Relaxed structures: FeSn

In FeSn, a fraction x of the Sn atoms was replaced by Pb. Every composition used one cell of 12 atoms with 6 of these sites, and the atoms and the lattice relaxed.

FeSn (Cmmm), spin-polarized, relaxed in r2SCAN (our DFT code):
{"group": "Cmmm", "cell": {"a": 5.314, "b": 9.187, "c": 4.512}, "sites": [["Fe", "2b", 0, 0.5, 0], ["Fe", "4e", 0.25, 0.25, 0], ["Sn", "2a", 0, 0, 0], ["Sn", "4j", 0, 0.3332, 0.5]]}

FeSn (Cmmm), spin-polarized, relaxed in BEEF-vdW (VASP):
{"group": "Cmmm", "cell": {"a": 5.327, "b": 9.236, "c": 4.493}, "sites": [["Fe", "2b", 0, 0.5, 0], ["Fe", "4e", 0.25, 0.25, 0], ["Sn", "2a", 0, 0, 0], ["Sn", "4j", 0, 0.3335, 0.5]]}

FeSn (Cmmm), spin-polarized, relaxed in HSE06 (our DFT code):
{"group": "Cmmm", "cell": {"a": 5.4, "b": 9.369, "c": 4.585}, "sites": [["Fe", "2b", 0, 0.5, 0], ["Fe", "4e", 0.25, 0.25, 0], ["Sn", "2a", 0, 0, 0], ["Sn", "4j", 0, 0.3335, 0.5]]}

Fe3Sn2Pb (Amm2), spin-polarized, relaxed in r2SCAN (our DFT code):
{"group": "Amm2", "cell": {"a": 4.615, "b": 5.365, "c": 9.276}, "sites": [["Fe", "2a", 0, 0, 0.494], ["Fe", "4d", 0, 0.2411, 0.2531], ["Pb", "2b", 0.5, 0, 0.6667], ["Sn", "2a", 0, 0, 0.0001], ["Sn", "2b", 0.5, 0, 0.333]]}

Fe3Sn2Pb (Amm2), spin-polarized, relaxed in PBEsol (our DFT code):
{"group": "Amm2", "cell": {"a": 4.474, "b": 5.258, "c": 9.11}, "sites": [["Fe", "2a", 0, 0, 0.4947], ["Fe", "4d", 0, 0.2419, 0.2527], ["Pb", "2b", 0.5, 0, 0.6666], ["Sn", "2a", 0, 0, 0], ["Sn", "2b", 0.5, 0, 0.3334]]}

Fe2SnPb (Imm2), spin-polarized, relaxed in PBEsol (our DFT code):
{"group": "Imm2", "cell": {"a": 5.301, "b": 8.936, "c": 9.183}, "sites": [["Fe", "2a", 0, 0, 0.5075], ["Fe", "2b", 0, 0.5, 0.5054], ["Fe", "4c", 0.2378, 0, 0.7504], ["Fe", "4c", 0.2435, 0.5, 0.7432], ["Pb", "2b", 0, 0.5, 0.9998], ["Pb", "4d", 0, 0.2496, 0.3334], ["Sn", "2a", 0, 0, 0], ["Sn", "4d", 0, 0.2501, 0.6667]]}

Fe2SnPb (Imm2), spin-polarized, relaxed in BEEF-vdW (VASP):
{"group": "Imm2", "cell": {"a": 5.461, "b": 9.218, "c": 9.441}, "sites": [["Fe", "2a", 0, 0, 0.4879], ["Fe", "2b", 0, 0.5, 0.4933], ["Fe", "4c", 0.2336, 0, 0.2502], ["Fe", "4c", 0.2387, 0.5, 0.2593], ["Pb", "2b", 0, 0.5, 0.0003], ["Pb", "4d", 0, 0.2489, 0.6668], ["Sn", "2a", 0, 0, 0.9999], ["Sn", "4d", 0, 0.2501, 0.333]]}

Fe2SnPb (Imm2), spin-polarized, relaxed in HSE06 (our DFT code):
{"group": "Imm2", "cell": {"a": 5.497, "b": 9.359, "c": 9.533}, "sites": [["Fe", "2a", 0, 0, 0.5063], ["Fe", "2b", 0, 0.5, 0.5039], ["Fe", "4c", 0.2408, 0, 0.7506], ["Fe", "4c", 0.2445, 0.5, 0.7443], ["Pb", "2b", 0, 0.5, 0.9999], ["Pb", "4d", 0, 0.2496, 0.3335], ["Sn", "2a", 0, 0, 0], ["Sn", "4d", 0, 0.25, 0.6665]]}

Fe6SnPb5 (Imm2), spin-polarized, relaxed in PBEsol (our DFT code):
{"group": "Imm2", "cell": {"a": 5.357, "b": 9.055, "c": 9.292}, "sites": [["Fe", "4d", 0, 0.2529, 0.5052], ["Fe", "8e", 0.2428, 0.2534, 0.7475], ["Pb", "2a", 0, 0, 0.3315], ["Pb", "2a", 0, 0, 0.6663], ["Pb", "2b", 0, 0.5, 0.3353], ["Pb", "4d", 0, 0.2506, 0.9999], ["Sn", "2b", 0, 0.5, 0.6667]]}
